Relaxed structures: LuS

Films of LuS with (001) faces were cut to different thicknesses. Each has the bulk's composition, and bare surfaces. The in-plane lattice was held at the bulk's, and all atoms relaxed.

The (001) surface of LuS (Fm-3m), 8.0 Å film, relaxed in PBEsol:
6
Lattice="3.7527 0 0 0 3.7527 0 0 0 18.307" pbc="T T F"
S 0 0 6.308
Lu 1.876 1.876 6.681
Lu 0 0 9.153
S 1.876 1.876 9.153
Lu 1.876 1.876 11.626
S 0 0 11.999

The (001) surface of LuS (Fm-3m), 10.6 Å film, relaxed in PBEsol:
8
Lattice="3.7527 0 0 0 3.7527 0 0 0 20.9605" pbc="T T F"
S 0 0 6.314
Lu 1.876 1.876 6.688
Lu 0 0 9.066
S 1.876 1.876 9.23
S 0 0 11.73
Lu 1.876 1.876 11.895
Lu 0 0 14.273
S 1.876 1.876 14.647

The (001) surface of LuS (Fm-3m), 13.3 Å film, relaxed in PBEsol:
10
Lattice="3.7527 0 0 0 3.7527 0 0 0 23.614" pbc="T T F"
S 0 0 6.31
Lu 1.876 1.876 6.683
Lu 0 0 9.079
S 1.876 1.876 9.206
S 0 0 11.807
Lu 1.876 1.876 11.807
S 1.876 1.876 14.408
Lu 0 0 14.535
Lu 1.876 1.876 16.931
S 0 0 17.304

The (001) surface of LuS (Fm-3m), 15.9 Å film, relaxed in PBEsol:
12
Lattice="3.7527 0 0 0 3.7527 0 0 0 26.2675" pbc="T T F"
S 0 0 6.316
Lu 1.876 1.876 6.689
Lu 0 0 9.13
S 1.876 1.876 9.182
Lu 1.876 1.876 11.742
S 0 0 11.836
S 1.876 1.876 14.432
Lu 0 0 14.526
S 0 0 17.085
Lu 1.876 1.876 17.138
Lu 0 0 19.579
S 1.876 1.876 19.952
